Relaxed structures: Al2S2Se

In Al2S2Se, a fraction x of the Se atoms was replaced by Te. Every composition used one cell of 10 atoms with 2 of these sites, and the atoms and the lattice relaxed.

Al2S2Se (C2/m), relaxed in LDA (VASP):
{"group": "C2/m", "cell": {"a": 19.112, "b": 3.552, "c": 5.982, "beta": 93.37}, "sites": [["Al", "4i", 0.1166, 0, 0.4274], ["Al", "4i", 0.1568, 0.5, 0.0037], ["S", "4i", 0.0637, 0.5, 0.2587], ["S", "4i", 0.1057, 0, 0.793], ["Se", "4i", 0.2236, 0, 0.2343]]}

Al2S2Se (C2/m), relaxed in HSE06+D3(BJ) (our DFT code):
{"group": "C2/m", "cell": {"a": 18.992, "b": 3.543, "c": 5.964, "beta": 93.51}, "sites": [["Al", "4i", 0.1162, 0, 0.4271], ["Al", "4i", 0.1562, 0.5, 0.0059], ["S", "4i", 0.0629, 0.5, 0.2599], ["S", "4i", 0.1062, 0, 0.7927], ["Se", "4i", 0.2233, 0, 0.2359]]}

Al4S4TeSe (Cm), relaxed in r2SCAN+D3(BJ) (our DFT code):
{"group": "Cm", "cell": {"a": 20.646, "b": 3.615, "c": 6.068, "beta": 94.01}, "sites": [["Al", "2a", 0.1087, 0, 0.4258], ["Al", "2a", 0.1421, 0.5, 0.0146], ["Al", "2a", 0.355, 0, 0.9796], ["Al", "2a", 0.3892, 0.5, 0.5754], ["S", "2a", 0.0581, 0.5, 0.2642], ["S", "2a", 0.1035, 0, 0.7896], ["S", "2a", 0.3931, 0.5, 0.2102], ["S", "2a", 0.4404, 0, 0.7341], ["Se", "2a", 0.2914, 0.5, 0.7645], ["Te", "2a", 0.2184, 0, 0.2421]]}

Al4S4TeSe (Cm), relaxed in rVV10 (our DFT code):
{"group": "Cm", "cell": {"a": 20.865, "b": 3.666, "c": 6.137, "beta": 94.82}, "sites": [["Al", "2a", 0.1096, 0, 0.4238], ["Al", "2a", 0.143, 0.5, 0.0195], ["Al", "2a", 0.3596, 0, 0.987], ["Al", "2a", 0.3924, 0.5, 0.5747], ["S", "2a", 0.0583, 0.5, 0.2629], ["S", "2a", 0.1044, 0, 0.7877], ["S", "2a", 0.3995, 0.5, 0.2123], ["S", "2a", 0.443, 0, 0.7388], ["Se", "2a", 0.2078, 0, 0.2368], ["Te", "2a", 0.2824, 0.5, 0.7566]]}

Al4S4TeSe (Cm), relaxed in LDA (VASP):
{"group": "Cm", "cell": {"a": 19.692, "b": 3.605, "c": 6.018, "beta": 94.94}, "sites": [["Al", "2a", 0.1098, 0, 0.4215], ["Al", "2a", 0.1495, 0.5, 0.0023], ["Al", "2a", 0.3498, 0, 0.9919], ["Al", "2a", 0.3847, 0.5, 0.5759], ["S", "2a", 0.0597, 0.5, 0.2488], ["S", "2a", 0.1028, 0, 0.7868], ["S", "2a", 0.3971, 0.5, 0.2125], ["S", "2a", 0.4376, 0, 0.742], ["Se", "2a", 0.2826, 0.5, 0.7683], ["Te", "2a", 0.2263, 0, 0.2498]]}

Al4S4TeSe (Cm), relaxed in HSE06+D3(BJ) (our DFT code):
{"group": "Cm", "cell": {"a": 19.537, "b": 3.592, "c": 6.003, "beta": 94.29}, "sites": [["Al", "2a", 0.1094, 0, 0.4262], ["Al", "2a", 0.1493, 0.5, 0.007], ["Al", "2a", 0.3501, 0, 0.9875], ["Al", "2a", 0.3851, 0.5, 0.5714], ["S", "2a", 0.0589, 0.5, 0.2566], ["S", "2a", 0.1038, 0, 0.7916], ["S", "2a", 0.3966, 0.5, 0.2075], ["S", "2a", 0.4383, 0, 0.7346], ["Se", "2a", 0.2827, 0.5, 0.7665], ["Te", "2a", 0.2259, 0, 0.2512]]}

Al2S2Te (C2/m), relaxed in r2SCAN+D3(BJ) (our DFT code):
{"group": "C2/m", "cell": {"a": 21.376, "b": 3.667, "c": 6.093, "beta": 94.61}, "sites": [["Al", "4i", 0.1059, 0, 0.4219], ["Al", "4i", 0.1369, 0.5, 0.0126], ["S", "4i", 0.0569, 0.5, 0.2619], ["S", "4i", 0.1003, 0, 0.7852], ["Te", "4i", 0.2112, 0, 0.2376]]}

Al2S2Te (C2/m), relaxed in rVV10 (our DFT code):
{"group": "C2/m", "cell": {"a": 21.538, "b": 3.72, "c": 6.16, "beta": 95.34}, "sites": [["Al", "4i", 0.1052, 0, 0.4209], ["Al", "4i", 0.1359, 0.5, 0.0096], ["S", "4i", 0.0563, 0.5, 0.2582], ["S", "4i", 0.0977, 0, 0.7825], ["Te", "4i", 0.2113, 0, 0.2378]]}

Al2S2Te (C2/m), relaxed in HSE06+D3(BJ) (our DFT code):
{"group": "C2/m", "cell": {"a": 19.939, "b": 3.639, "c": 6.048, "beta": 94.89}, "sites": [["Al", "4i", 0.1094, 0, 0.426], ["Al", "4i", 0.145, 0.5, 0.005], ["S", "4i", 0.0593, 0.5, 0.2585], ["S", "4i", 0.1003, 0, 0.7883], ["Te", "4i", 0.2218, 0, 0.2432]]}
